Crystal record: NaLaTe2 (P-3m1)

The starting structure is a calculated one from the Alexandria database (agm002347294).

How was it computed?
Structure relaxed by r2SCAN in the program VASP. Also run on that structure: G0W0@r2SCAN (VASP).

Computing times, on virtual CPUs of a shared Intel Xeon server
Method | k-points | One run
r2SCAN (VASP) | 7×7×4 | not given
MS2 (GPAW) | 7×7×4 | 12 min on 2 CPUs
MGGAC (VASP) | 7×7×4 | not given
HSE12 (VASP) | 4×4×2 | not given
HSE06 (VASP) | 4×4×2 | not given
G0W0@r2SCAN (VASP) | 4×4×2 | not given
evGW0@r2SCAN (VASP) | 4×4×2 | not given
One run is the wall time to compute the 4-atom cell from scratch, at fixed geometry with those k-points, plus any analysis of its bands, orbitals and charges, which differs between methods.

The G0W0@r2SCAN gap is rough, as its basis and k-mesh aren't fully converged. Spin-orbit coupling is left out of the properties listed below, though the crystal holds Te. For the thermal conductivity, force constants were fitted to randomly displaced supercells, with k-meshes of their own, for the phonons' Boltzmann equation with three-phonon, four-phonon and isotope scattering. The crystal is perfect, ordered and at its 0 K volume, and conduction and scattering by electrons are left out. With r2SCAN or PBEsol, half of about 90 measured crystals came within a fifth and nine in ten within a factor of 2, not counting the softest and most anharmonic, for which no value is given. Heat that tunnels between modes is added, by Wigner's formula. Where no program gave Born charges under r2SCAN, PBEsol's were used, which in eleven tests changed a value by up to 4%. Where vibrations are sensitive to thermal motion, as here, PBEsol has typically come out a sixth too low. A learned potential lacks long-range dipole forces, and is typically 10 to 25% from DFT.

Where are the atoms?
{"space_group": "P-3m1 (No. 164)", "abc_angstrom": [4.571, 4.571, 7.821], "angles": [90, 90, 120], "sites": [["Na", "1a", 0, 0, 0], ["Te", "2d", 0.3333, 0.6667, 0.2591], ["La", "1b", 0, 0, 0.5]]}

What does the calculation predict?
Band gap (eV): r2SCAN gives 1.81, G0W0@r2SCAN gives 2.31
Formation energy (eV/atom): r2SCAN gives −1.640
Volume per atom (Å³): r2SCAN gives 35.37
Mean lattice thermal conductivity at 300 K (W/(m K)): r2SCAN gives 1.59

In r2SCAN the gap is indirect; the valence edge is mainly Te p; the conduction edge is mainly La d. The self-consistent evGW0@r2SCAN in the program VASP gives a band gap of 2.43 eV. PBEsol+D3(BJ)+SOC in the program GPAW disagrees on the band gap, giving 1.12 eV. The machine-learned potential PET-OMat-S disagrees on the mean lattice thermal conductivity at 300 K, giving 1.19 W/(m K).

What is known of its stability?
At 0 K, PBEsol in the program Quantum ESPRESSO finds no imaginary vibration at the zone centre.